Trigonal GaAl2N2Sb from first principles

This crystal was derived from GaAl2P2Sb (P3m1; itself made from AlP by substitution) by replacing P by N.

How was it computed?
VASP relaxed the cell in LDA, with PBE PAW potentials (N, Al, Ga_d, Sb), a 520 eV cutoff, Gaussian smearing of 0.1 eV. A copy was also relaxed with the machine-learned potential PET-OMat-S.

Computing times, on virtual CPUs of a shared server
Method | k-points | One run
LDA (VASP) | 12×12×4 | 58 s on 1 CPU
HSE03 (VASP) | 7×7×3 | 3.6 min on 16 CPUs
PET-OMat-S | n/a | under 1 s on 1 CPU
One run is the wall time to compute the 6-atom cell from scratch, at fixed geometry with those k-points, plus any analysis of its bands, orbitals and charges, which differs between methods.

An atom moved by 1.0 Å as the cell relaxed, so its bonds may not be those that it was built with. The cell's proportions changed by 41% as it relaxed. A machine-learned potential finds that this structure, once disturbed, distorts and gains at least 38 meV per atom. The density of states is a broadened average over interpolated bands, and can be 20% or more from the value at the Fermi level itself. LDA: This metal's shear constants change too much with the k-mesh or smearing to give.

What does the calculation predict?
Property | Method and value
Formation energy (eV/atom) | LDA gives −0.641, PET-OMat-S gives −0.437
Volume per atom (Å³) | LDA gives 15.01, PET-OMat-S gives 16.06
Density of states at E_F (states/eV per atom) | LDA gives 0.19
Highest phonon at Γ (cm⁻¹) | LDA gives 711, PET-OMat-S gives 648

It has no band gap in LDA. With 16×16×6 k-points in place of 12×12×4, LDA gives a density of states at E_F of 0.15 states/eV per atom.

What is known of its stability?
At 0 K, LDA finds it unstable against strain.

Where are the atoms?
The crystal is trigonal (P3m1). Its primitive cell in fractional coordinates:
a, b, c = 3.104, 3.104, 10.797 Å; α, β, γ = 90°, 90°, 120°
Al 0.6667 0.3333 0.7857
Al 0.3333 0.6667 0.2601
N 0.6667 0.3333 0.9626
N 0 0 0.2045
Ga 0 0 0.0234
Sb 0.3333 0.6667 0.5137